Relaxed structures from a DFT study of P on O's site in ZrO2 (P42/nmc)

They can include metastable forms and reference structures, such as a clean host or a free molecule. Learned potentials proposed many of the starting structures, and made any amorphous part.

A periodic cell (O39PZr20, charge -1), relaxed in r2SCAN:
60
Lattice="3.6008 7.2017 -5.2272 3.6008 7.2017 5.2272 7.2017 -3.6008 -5.2272" pbc="T T T"
O 9.838 2.616 -8.04
O 8.172 4.516 -7.668
Zr 6.414 4.484 -6.584
Zr 9.926 4.466 -6.512
O 6.69 6.265 -5.697
O 6.369 2.691 -5.512
O 10.001 2.675 -5.478
O 9.956 6.256 -5.524
O 13.366 9.869 -5.494
O 8.21 4.437 -5.004
O 4.56 4.507 -5.002
O 8.308 8.094 -4.98
O 8.209 0.895 -4.938
O 11.587 8.111 -4.892
Zr 8.076 6.294 -4.001
Zr 11.695 6.304 -3.954
Zr 8.152 9.904 -4.023
Zr 11.701 9.954 -4.002
Zr 4.558 2.691 -3.915
Zr 8.144 2.729 -3.899
Zr 4.412 6.112 -3.771
Zr 8.13 -0.693 -3.694
O 6.307 -0.803 -2.858
O 2.727 2.685 -2.95
O 6.346 2.745 -2.91
O 9.959 2.726 -2.881
O 6.294 6.211 -2.949
O 9.881 6.249 -2.934
O 9.936 9.899 -2.892
O 6.393 10.019 -2.865
O 4.62 0.986 -2.441
O 8.1 4.469 -2.416
O 8.075 8.097 -2.434
O 8.154 1 -2.266
O 4.5 4.45 -2.322
O 11.685 7.966 -2.29
O 4.508 8.13 -2.274
O 8.206 11.816 -2.342
Zr 2.775 0.899 -1.522
Zr 9.938 4.542 -1.426
Zr 9.849 8.122 -1.381
Zr 6.321 0.898 -1.253
Zr 2.67 4.469 -1.288
Zr 6.34 4.539 -1.325
Zr 6.312 8.175 -1.312
Zr 6.426 11.759 -1.32
O 3.093 2.731 -0.4
O 6.37 6.364 -0.354
O 9.699 6.38 -0.363
O 6.341 2.739 -0.295
O 6.267 9.977 -0.292
P 1.035 0.929 0.207
O 8.052 4.531 0.209
O 4.555 8.112 0.22
O 8.064 8.191 0.199
O 4.672 4.554 0.291
Zr 8.168 6.341 1.204
Zr 4.552 6.335 1.263
O 6.38 6.4 2.232
O 4.527 8.121 2.705

A periodic cell (O95PZr48, charge -1), relaxed in r2SCAN:
144
Lattice="0 -7.2017 10.4544 7.2017 -10.8025 0 7.2017 10.8025 0" pbc="T T T"
P 7.8 -9.897 0.252
O 7.998 -6.363 0.294
O 4.338 -6.247 0.3
O 11.536 -2.762 0.293
O 4.531 -2.731 0.304
O 8.046 -2.739 0.306
O 4.568 0.884 0.27
O 8.061 0.891 0.287
O 11.399 0.891 0.34
O 4.544 4.515 0.281
O 8.041 4.519 0.251
O 8.012 8.141 0.251
Zr 4.544 -4.506 1.35
Zr 8.132 -4.515 1.312
Zr 11.738 -4.513 1.327
Zr 4.585 -0.905 1.289
Zr 8.155 -0.915 1.308
Zr 11.763 -0.91 1.257
Zr 4.583 2.69 1.265
Zr 8.154 2.707 1.286
Zr 11.755 2.695 1.254
Zr 8.136 6.288 1.28
Zr 8.274 -7.928 1.544
Zr 1.082 -1.097 1.49
O 6.334 -8.002 2.34
O 2.718 -4.481 2.341
O 13.557 -0.986 2.319
O 9.939 -0.91 2.345
O 6.35 2.711 2.322
O 9.936 2.702 2.336
O 6.351 6.352 2.312
O 6.345 -4.54 2.366
O 9.924 -4.517 2.357
O 6.347 -0.922 2.355
O 10.062 -8.032 2.461
O 2.84 -0.952 2.455
O 8.144 4.516 2.816
O 4.518 -6.268 2.905
O 4.564 -2.765 2.924
O 8.139 -2.717 2.885
O 11.726 -2.721 2.884
O 4.56 0.893 2.869
O 8.153 0.892 2.872
O 11.79 0.895 2.878
O 4.573 4.581 2.885
O 8.204 -9.864 3.032
O 8.167 -6.265 2.977
O 0.969 -2.732 2.952
Zr 6.368 -9.906 3.935
Zr 2.715 -6.322 3.89
Zr 6.304 -6.308 3.942
Zr 6.358 -2.713 3.935
Zr 9.942 -2.684 3.9
Zr 13.518 -2.701 3.915
Zr 6.365 0.887 3.906
Zr 9.974 0.89 3.884
Zr 6.366 4.498 3.892
Zr 10.014 -6.276 3.963
Zr 2.791 -2.725 3.987
Zr 2.816 0.893 3.984
O 13.545 -4.505 4.908
O 9.932 -0.898 4.944
O 6.334 2.695 4.897
O 9.907 2.689 4.946
O 6.332 -11.698 4.953
O 6.338 -8.114 4.971
O 9.922 -8.094 5.013
O 2.726 -4.541 4.979
O 6.309 -4.504 4.984
O 9.943 -4.476 4.975
O 2.733 -0.901 5.013
O 6.297 -0.911 4.956
O 8.114 4.491 5.392
O 4.512 -9.897 5.499
O 4.54 -6.326 5.5
O 8.12 -6.295 5.54
O 11.714 -6.299 5.472
O 0.933 -2.699 5.525
O 4.486 -2.722 5.531
O 8.107 -2.698 5.49
O 11.74 -2.689 5.477
O 4.514 0.901 5.492
O 8.103 0.881 5.472
O 8.113 -9.909 5.582
Zr 11.61 -8.102 6.527
Zr 0.9 -4.525 6.484
Zr 8.072 -4.494 6.548
Zr 11.625 -4.482 6.516
Zr 8.076 -0.904 6.529
Zr 11.683 -0.9 6.532
Zr 8.101 2.701 6.468
Zr 8.082 -11.707 6.568
Zr 4.503 -8.112 6.552
Zr 8.08 -8.096 6.561
Zr 4.499 -4.534 6.562
Zr 4.467 -0.906 6.555
O 13.469 -4.551 7.465
O 9.879 -0.868 7.548
O 6.263 2.733 7.456
O 9.875 -11.75 7.602
O 6.273 -11.728 7.577
O 9.856 -8.186 7.605
O 2.695 -8.1 7.569
O 6.289 -8.13 7.593
O 2.688 -4.518 7.59
O 6.295 -4.474 7.586
O 9.857 -4.428 7.57
O 6.284 -0.889 7.558
O 0.894 -6.32 7.917
O 11.527 -6.307 8.022
O 8.061 -13.57 8.137
O 4.485 -9.915 8.122
O 4.513 -6.299 8.1
O 8.074 -6.309 8.119
O 4.482 -2.701 8.121
O 11.658 -2.673 8.074
O 8.071 -2.647 8.104
O 4.454 0.849 8.083
O 8.068 0.954 8.091
O 8.064 -9.975 8.166
Zr 13.414 -6.312 8.864
Zr 6.245 -13.519 9.134
Zr 2.672 -9.882 9.124
Zr 2.631 -6.307 9.121
Zr 2.681 -2.74 9.143
Zr 9.875 -2.679 9.141
Zr 6.252 0.903 9.111
Zr 6.278 -9.942 9.181
Zr 9.877 -9.948 9.173
Zr 6.279 -6.318 9.162
Zr 9.843 -6.318 9.21
Zr 6.285 -2.682 9.156
O 5.792 -15.295 9.953
O 13.01 -8.129 9.953
O 9.804 -11.779 10.201
O 6.259 -11.746 10.205
O 2.795 -8.137 10.218
O 6.294 -8.126 10.189
O 9.762 -8.149 10.176
O 2.817 -4.487 10.229
O 6.292 -4.5 10.168
O 9.768 -4.47 10.154
O 6.258 -0.868 10.168
O 9.791 -0.851 10.156

A periodic cell (O95PZr48, charge +3), relaxed in r2SCAN:
144
Lattice="0 -7.2017 10.4544 7.2017 -10.8025 0 7.2017 10.8025 0" pbc="T T T"
O 4.494 0.967 0.134
O 4.459 -6.282 0.228
O 8.231 -6.245 0.232
O 8.089 -2.66 0.214
O 11.751 -2.668 0.248
O 8.092 0.928 0.236
O 11.675 0.906 0.179
O 4.166 4.334 0.23
O 8.067 8.031 0.229
O 4.699 -2.791 0.263
O 8.103 4.508 0.266
Zr 4.479 -0.959 1.223
Zr 4.454 -4.52 1.312
Zr 11.651 -4.535 1.266
Zr 8.055 -4.421 1.266
Zr 8.057 -0.89 1.29
Zr 11.646 -0.896 1.281
Zr 8.088 2.723 1.325
Zr 11.656 2.727 1.27
Zr 8.073 6.245 1.332
Zr 4.514 2.667 1.383
Zr 8.009 -7.827 1.471
Zr 0.77 -1.14 1.469
O 9.855 -4.558 2.308
O 6.275 -4.522 2.333
O 2.67 -0.96 2.263
O 6.276 -0.895 2.315
O 9.869 -0.922 2.317
O 9.881 2.698 2.318
O 6.271 6.294 2.323
O 6.204 -8.051 2.384
O 9.877 -8.023 2.381
O 2.657 -4.481 2.361
O 13.401 -0.969 2.421
O 6.285 2.676 2.373
O 8.055 -9.915 2.787
O 4.43 -6.28 2.846
O 11.637 -2.779 2.837
O 4.476 -2.698 2.847
O 8.067 -2.713 2.826
O 4.451 0.893 2.805
O 8.076 0.884 2.839
O 11.677 0.885 2.796
O 4.521 4.506 2.838
O 8.042 -6.286 2.902
O 0.851 -2.724 2.892
O 8.073 4.484 2.933
Zr 6.257 -9.924 3.886
Zr 6.201 -6.29 3.92
Zr 9.914 -6.311 3.9
Zr 2.699 -2.707 3.919
Zr 6.266 -2.721 3.873
Zr 9.862 -2.725 3.882
Zr 13.404 -2.73 3.927
Zr 2.649 0.9 3.861
Zr 6.268 0.854 3.883
Zr 9.881 0.859 3.865
Zr 2.679 -6.326 3.961
Zr 6.267 4.489 3.951
O 6.257 -8.108 4.938
O 9.899 -8.121 4.941
O 9.914 -4.511 4.943
O 2.673 -0.882 4.911
O 6.253 -0.945 4.93
O 9.893 -0.938 4.926
O 9.832 2.642 4.905
O 6.298 -11.713 4.956
O 2.654 -4.502 4.991
O 6.236 -4.504 4.962
O 13.524 -4.516 4.967
O 6.324 2.662 4.961
O 4.49 -9.941 5.398
O 8.076 -9.903 5.41
O 4.448 -6.322 5.426
O 11.706 -6.328 5.431
O 8.079 -2.733 5.441
O 11.72 -2.723 5.45
O 8.065 0.82 5.434
O 4.505 0.883 5.443
O 8.089 -6.31 5.463
O 0.897 -2.688 5.465
O 4.44 -2.713 5.459
O 8.108 4.478 5.693
Zr 4.584 -8.163 6.444
Zr 8.082 -11.67 6.487
Zr 8.108 -8.121 6.475
Zr 11.684 -8.134 6.491
Zr 4.526 -4.502 6.503
Zr 8.101 -4.52 6.487
Zr 11.681 -4.52 6.495
Zr 0.926 -4.427 6.503
Zr 8.099 -0.967 6.499
Zr 4.52 -0.909 6.489
Zr 11.714 -0.911 6.486
Zr 8.059 2.57 6.466
O 9.909 -11.81 7.548
O 6.292 -11.732 7.542
O 6.352 -8.314 7.505
O 9.871 -8.171 7.544
O 2.717 -7.969 7.458
O 9.863 -4.449 7.546
O 6.303 -0.891 7.546
O 9.906 -0.931 7.541
O 2.736 -4.697 7.647
O 13.513 -4.7 7.552
O 6.333 -4.428 7.57
O 6.275 2.822 7.58
O 4.783 -6.379 7.917
O 4.479 -9.94 8.024
O 8.079 -6.323 8.049
O 11.52 -6.301 7.991
O 8.094 -13.609 8.06
O 8.139 -10.027 8.068
O 11.728 -2.767 8.054
O 4.494 -2.742 8.067
O 8.108 -2.644 8.092
O 4.515 0.91 8.069
O 8.095 0.957 8.06
O 0.89 -6.426 8.804
Zr 3.086 -6.509 8.927
Zr 6.298 -13.49 9.114
Zr 2.702 -10.014 9.069
Zr 6.298 -9.91 9.102
Zr 9.903 -9.839 9.096
Zr 9.811 -6.285 9.137
Zr 13.194 -6.253 9.091
Zr 6.324 -2.713 9.072
Zr 9.93 -2.712 9.113
Zr 2.692 -2.559 9.08
Zr 6.393 -6.236 9.209
Zr 6.283 0.9 9.17
O 3.099 -8.276 10
O 6.402 -11.752 10.144
O 9.961 -11.622 10.139
O 6.303 -8.067 10.137
O 6.225 -15.235 10.182
O 9.898 -8.078 10.168
O 13.569 -8.057 10.241
O 9.884 -4.499 10.162
O 6.305 -4.447 10.225
O 6.159 -0.964 10.16
O 9.924 -0.907 10.183
P 1.095 -6.294 10.434
O 2.147 -5.013 10.36

A periodic cell (O95PZr48, atomic moments summing to 0.6 μB), relaxed in r2SCAN:
144
Lattice="0 -7.2017 10.4544 7.2017 -10.8025 0 7.2017 10.8025 0" pbc="T T T"
O 4.476 0.882 0.244
O 7.985 8.055 0.23
O 7.979 -6.278 0.281
O 4.332 -6.226 0.299
O 11.533 -2.758 0.286
O 4.429 -2.673 0.281
O 8.044 -2.707 0.283
O 8.055 0.903 0.271
O 11.506 0.894 0.272
O 4.456 4.475 0.273
O 8.032 4.492 0.255
P 7.651 -9.871 0.408
Zr 11.798 -0.917 1.242
Zr 11.78 2.713 1.236
Zr 4.549 -4.478 1.334
Zr 8.155 -4.461 1.318
Zr 11.758 -4.524 1.306
Zr 4.601 -0.898 1.32
Zr 8.184 -0.903 1.307
Zr 4.608 2.671 1.271
Zr 8.185 2.697 1.309
Zr 8.159 6.239 1.294
Zr 1.127 -1.189 1.426
Zr 8.341 -7.83 1.533
O 6.35 -7.912 2.28
O 9.943 -4.461 2.349
O 2.726 -4.445 2.342
O 6.365 -0.887 2.343
O 9.967 -0.867 2.332
O 13.61 -0.915 2.285
O 6.357 2.739 2.319
O 9.962 2.714 2.337
O 6.375 6.385 2.298
O 6.357 -4.493 2.355
O 2.832 -0.898 2.445
O 10.114 -7.967 2.471
O 4.523 -6.215 2.906
O 0.991 -2.698 2.949
O 4.577 -2.706 2.902
O 8.161 -2.665 2.872
O 11.764 -2.663 2.866
O 4.577 0.92 2.858
O 8.169 0.925 2.867
O 11.816 0.941 2.851
O 8.167 4.524 2.857
O 4.606 4.652 2.89
O 8.216 -9.695 3.019
O 8.197 -6.217 2.965
Zr 6.39 -9.891 3.914
Zr 2.751 -6.306 3.92
Zr 6.322 -6.284 3.918
Zr 6.375 -2.689 3.927
Zr 9.977 -2.659 3.882
Zr 13.545 -2.688 3.909
Zr 6.379 0.913 3.908
Zr 10.004 0.913 3.873
Zr 6.379 4.519 3.917
Zr 10.045 -6.247 3.965
Zr 2.807 -2.709 3.99
Zr 2.812 0.92 3.975
O 6.378 -11.68 4.933
O 6.351 -8.093 4.938
O 13.59 -4.479 4.901
O 6.311 -0.884 4.947
O 9.954 -0.881 4.934
O 6.36 2.712 4.899
O 9.948 2.699 4.949
O 9.932 -8.06 5.013
O 2.759 -4.518 4.983
O 6.317 -4.475 4.969
O 9.955 -4.442 4.969
O 2.749 -0.881 4.999
O 4.544 -9.895 5.473
O 4.558 -6.308 5.5
O 8.13 -6.267 5.524
O 11.732 -6.278 5.458
O 0.969 -2.694 5.529
O 4.507 -2.696 5.512
O 8.111 -2.673 5.477
O 11.768 -2.672 5.46
O 4.522 0.92 5.479
O 8.121 0.905 5.474
O 8.146 4.504 5.493
O 8.146 -9.895 5.558
Zr 8.091 -11.687 6.549
Zr 4.512 -8.111 6.518
Zr 8.097 -8.073 6.529
Zr 11.614 -8.084 6.521
Zr 0.898 -4.492 6.529
Zr 4.506 -4.501 6.536
Zr 8.08 -4.466 6.527
Zr 11.628 -4.46 6.509
Zr 4.47 -0.879 6.542
Zr 8.079 -0.884 6.516
Zr 11.686 -0.888 6.52
Zr 8.096 2.7 6.512
O 13.458 -4.596 7.446
O 6.289 -0.89 7.548
O 9.882 -0.838 7.539
O 6.256 2.779 7.451
O 9.883 -11.762 7.592
O 6.284 -11.726 7.56
O 9.856 -8.205 7.596
O 2.716 -8.081 7.568
O 6.303 -8.112 7.569
O 2.712 -4.532 7.599
O 6.305 -4.485 7.573
O 9.858 -4.403 7.565
O 11.492 -6.307 7.988
O 8.058 -13.592 8.131
O 8.068 -9.979 8.147
O 4.49 -9.9 8.099
O 0.893 -6.313 8.139
O 4.519 -6.299 8.095
O 8.088 -6.304 8.102
O 4.481 -2.714 8.11
O 11.663 -2.656 8.059
O 8.071 -2.643 8.1
O 4.462 0.847 8.066
O 8.062 0.969 8.083
Zr 13.329 -6.305 8.91
Zr 6.25 -13.46 9.132
Zr 2.683 -9.894 9.108
Zr 6.289 -9.906 9.148
Zr 2.741 -6.302 9.11
Zr 6.313 -6.318 9.142
Zr 2.679 -2.724 9.142
Zr 6.283 -2.711 9.133
Zr 9.886 -2.688 9.134
Zr 6.255 0.861 9.107
Zr 9.889 -9.932 9.157
Zr 9.843 -6.311 9.203
O 5.802 -15.242 9.919
O 13.058 -8.168 9.951
O 9.79 -0.863 10.141
O 9.805 -11.758 10.181
O 6.199 -11.684 10.19
O 2.618 -8.104 10.211
O 6.267 -8.108 10.182
O 9.78 -8.128 10.173
O 6.249 -4.516 10.159
O 9.793 -4.478 10.165
O 6.193 -0.918 10.154
O 2.644 -4.515 10.255

A periodic cell (O95PZr48, charge +2, atomic moments summing to 0.7 μB), relaxed in r2SCAN:
144
Lattice="0 -7.2017 10.4544 7.2017 -10.8025 0 7.2017 10.8025 0" pbc="T T T"
O 8.185 -6.195 0.249
O 4.618 0.924 0.214
O 11.725 0.925 0.226
O 4.533 -6.286 0.266
O 4.633 -2.752 0.266
O 8.16 -2.66 0.255
O 11.754 -2.669 0.276
P 1.158 0.9 0.3
O 8.141 0.921 0.265
O 4.568 4.537 0.273
O 8.135 4.496 0.297
O 8.176 8.056 0.265
Zr 4.459 -4.502 1.327
Zr 11.669 -4.472 1.316
Zr 8.064 -4.387 1.319
Zr 4.456 -0.927 1.26
Zr 8.057 -0.882 1.32
Zr 11.644 -0.886 1.31
Zr 4.421 2.736 1.304
Zr 11.63 2.747 1.321
Zr 8.06 6.233 1.347
Zr 8.04 2.716 1.35
Zr 7.925 -7.757 1.451
Zr 0.738 -1.205 1.546
O 9.812 -8.065 2.33
O 9.865 -4.528 2.343
O 2.664 -1.022 2.312
O 6.269 -0.893 2.341
O 9.873 -0.901 2.347
O 9.864 2.69 2.344
O 6.201 -8.021 2.445
O 2.662 -4.49 2.352
O 6.276 -4.508 2.352
O 6.252 2.68 2.361
O 6.263 6.269 2.366
O 13.371 -1.013 2.477
O 4.417 0.887 2.831
O 11.683 0.898 2.838
O 8.015 -9.992 2.869
O 4.428 -6.272 2.876
O 11.634 -2.769 2.898
O 4.489 -2.716 2.867
O 8.069 -2.695 2.864
O 8.063 0.892 2.869
O 4.467 4.47 2.885
O 8.062 4.488 2.941
O 8.049 -6.233 2.958
O 0.837 -2.784 2.96
Zr 9.886 -6.292 3.943
Zr 2.712 -2.668 3.927
Zr 6.262 -2.685 3.907
Zr 9.86 -2.709 3.927
Zr 2.627 0.926 3.881
Zr 6.232 0.891 3.882
Zr 9.87 0.88 3.897
Zr 6.239 -9.894 3.954
Zr 2.665 -6.284 3.97
Zr 6.199 -6.265 3.96
Zr 13.394 -2.702 3.998
Zr 6.239 4.495 3.951
O 9.896 -8.104 4.947
O 2.68 -0.856 4.938
O 6.271 -0.906 4.949
O 9.854 2.675 4.927
O 6.267 -11.679 5.011
O 6.259 -8.078 4.988
O 2.646 -4.463 4.956
O 6.251 -4.471 4.983
O 9.927 -4.499 4.98
O 13.518 -4.51 5.001
O 9.93 -0.92 4.957
O 6.342 2.678 4.977
O 4.455 -6.282 5.45
O 4.48 -9.892 5.462
O 8.076 -9.878 5.471
O 8.091 -6.284 5.516
O 11.725 -6.312 5.48
O 4.457 -2.673 5.471
O 8.098 -2.7 5.478
O 11.735 -2.707 5.511
O 0.88 -2.637 5.503
O 8.114 0.838 5.463
O 4.523 0.922 5.474
O 8.126 4.507 5.675
Zr 8.132 -11.64 6.549
Zr 4.557 -8.1 6.504
Zr 8.125 -8.096 6.527
Zr 11.742 -8.108 6.54
Zr 4.554 -4.468 6.519
Zr 8.128 -4.486 6.534
Zr 11.731 -4.511 6.548
Zr 0.941 -4.398 6.495
Zr 4.538 -0.875 6.506
Zr 8.131 -0.939 6.546
Zr 11.736 -0.875 6.523
Zr 8.134 2.606 6.466
O 2.712 -7.854 7.495
O 2.722 -4.706 7.536
O 6.319 -11.714 7.595
O 9.953 -11.67 7.562
O 6.351 -8.217 7.565
O 9.914 -8.152 7.555
O 13.576 -4.698 7.608
O 6.358 -4.381 7.573
O 9.902 -4.435 7.577
O 6.317 -0.874 7.574
O 9.939 -0.908 7.575
O 6.377 2.919 7.613
O 4.792 -6.289 7.961
O 11.583 -6.284 8.046
O 8.156 -13.561 8.097
O 8.143 -9.957 8.113
O 4.496 -9.888 8.057
O 8.129 -6.299 8.083
O 11.777 -2.769 8.106
O 4.502 -2.725 8.082
O 8.134 -2.622 8.134
O 4.592 0.996 8.105
O 8.147 0.98 8.086
Zr 3.124 -6.32 9.044
Zr 6.311 -9.888 9.125
Zr 9.947 -9.872 9.122
O 0.987 -6.297 9.112
Zr 6.317 -2.683 9.141
Zr 9.95 -2.703 9.134
Zr 6.347 -13.462 9.157
Zr 2.742 -9.959 9.152
Zr 6.43 -6.273 9.218
Zr 9.858 -6.28 9.175
Zr 13.258 -6.26 9.156
Zr 2.749 -2.656 9.166
Zr 6.357 0.929 9.181
O 3.085 -8.164 10.021
O 2.904 -4.479 10.119
O 6.385 -11.701 10.18
O 9.995 -11.663 10.172
O 6.376 -8.093 10.183
O 9.95 -8.075 10.182
O 6.378 -4.472 10.193
O 9.948 -4.489 10.191
O 6.354 -0.864 10.184
O 9.974 -0.912 10.191
O 6.334 -15.251 10.255
O 13.565 -8.069 10.295

A periodic cell (O95PZr48, charge +5), relaxed in r2SCAN:
144
Lattice="0 -7.2017 10.4544 7.2017 -10.8025 0 7.2017 10.8025 0" pbc="T T T"
O 6.865 -8.733 0.015
O 2.125 2.072 0.014
O 4.495 0.962 0.138
O 11.695 0.961 0.137
O 8.098 7.936 0.248
O 4.85 -6.475 0.262
O 8.094 -6.276 0.281
O 4.496 -2.684 0.277
O 11.693 -2.684 0.277
O 8.094 -2.631 0.257
O 8.097 0.954 0.281
O 4.138 4.326 0.266
O 8.091 4.541 0.3
Zr 4.517 -4.535 1.31
Zr 11.684 -4.531 1.312
Zr 8.101 -4.398 1.31
Zr 4.476 -0.907 1.313
Zr 11.722 -0.909 1.313
Zr 0.899 -1.144 1.355
Zr 8.099 -0.872 1.355
Zr 4.573 2.674 1.412
Zr 11.623 2.675 1.414
Zr 8.097 2.752 1.36
Zr 8.104 6.234 1.447
Zr 8.099 -7.745 1.719
O 6.299 -4.494 2.37
O 9.899 -4.501 2.37
O 2.702 -4.444 2.4
O 2.67 -0.867 2.375
O 6.282 -0.874 2.36
O 9.916 -0.875 2.361
O 13.526 -0.865 2.372
O 6.32 2.708 2.415
O 9.875 2.703 2.415
O 6.298 6.357 2.397
O 6.219 -7.932 2.462
O 9.979 -7.934 2.464
O 8.098 -9.712 2.83
O 4.479 0.923 2.821
O 11.717 0.926 2.824
O 4.41 -6.234 2.865
O 0.899 -2.682 2.909
O 4.495 -2.663 2.868
O 8.101 -2.672 2.858
O 11.702 -2.672 2.865
O 8.098 0.889 2.883
O 4.588 4.571 2.866
O 8.099 -6.186 3
O 8.102 4.526 2.987
Zr 6.311 -9.907 3.915
Zr 6.291 -2.693 3.908
Zr 9.908 -2.693 3.91
Zr 2.684 0.899 3.916
Zr 6.297 0.867 3.921
Zr 9.898 0.87 3.925
Zr 2.7 -6.294 4.033
Zr 6.185 -6.259 3.972
Zr 10.014 -6.256 3.968
Zr 2.722 -2.698 3.959
Zr 13.478 -2.704 3.958
Zr 6.3 4.502 4.03
O 6.322 -11.679 4.979
O 6.271 -8.086 4.994
O 9.921 -8.082 4.995
O 6.239 -4.466 5.009
O 9.954 -4.468 5.014
O 2.672 -0.875 4.981
O 6.276 -0.922 4.985
O 9.925 -0.925 4.985
O 6.35 2.662 4.99
O 9.846 2.667 4.987
O 2.646 -4.485 5.067
O 13.553 -4.486 5.065
O 4.502 -9.925 5.447
O 8.098 -9.883 5.442
O 11.735 -6.301 5.449
O 4.49 0.876 5.442
O 4.466 -6.297 5.45
O 8.093 -6.277 5.517
O 0.894 -2.676 5.511
O 4.449 -2.693 5.489
O 8.098 -2.712 5.469
O 11.75 -2.696 5.487
O 8.102 0.831 5.468
O 8.099 4.488 5.769
Zr 8.1 -11.648 6.515
Zr 4.598 -8.152 6.482
Zr 11.599 -8.152 6.48
Zr 8.098 -8.088 6.501
Zr 4.532 -4.47 6.542
Zr 8.099 -4.499 6.523
Zr 11.664 -4.475 6.539
Zr 8.099 -0.954 6.53
Zr 4.512 -0.898 6.529
Zr 11.685 -0.901 6.527
Zr 8.099 2.564 6.517
Zr 0.895 -4.41 6.561
O 6.288 -11.8 7.601
O 9.909 -11.805 7.603
O 6.363 -8.261 7.573
O 9.831 -8.265 7.571
O 2.757 -7.978 7.556
O 6.336 -4.409 7.611
O 9.862 -4.415 7.616
O 6.309 -0.878 7.602
O 9.892 -0.875 7.603
O 6.239 2.822 7.558
O 2.735 -4.699 7.732
O 13.457 -4.702 7.731
O 4.79 -6.356 7.938
O 11.405 -6.361 7.934
O 8.098 -13.632 8.111
O 8.097 -10.069 8.12
O 4.486 -9.895 8.087
O 8.096 -6.301 8.095
O 4.489 -2.735 8.095
O 11.71 -2.733 8.09
O 8.102 -2.626 8.12
O 4.508 0.901 8.089
O 8.099 1 8.12
O 0.894 -6.472 8.826
Zr 3.104 -6.466 8.94
Zr 13.088 -6.469 8.941
Zr 6.302 -13.351 9.118
Zr 6.307 -9.832 9.146
Zr 9.886 -9.835 9.145
Zr 6.313 -2.719 9.11
Zr 9.89 -2.716 9.108
Zr 2.695 -2.551 9.117
Zr 2.727 -9.985 9.183
Zr 6.401 -6.241 9.235
Zr 9.792 -6.237 9.235
Zr 6.267 0.817 9.179
O 6.311 -11.642 10.203
O 9.876 -11.644 10.205
O 2.678 -8.121 10.211
O 9.903 -8.051 10.204
O 13.511 -8.124 10.212
O 6.286 -8.05 10.207
O 6.09 -0.99 10.21
O 10.098 -0.992 10.217
O 6.301 -4.445 10.268
O 9.893 -4.439 10.271
P 0.895 -6.124 10.38
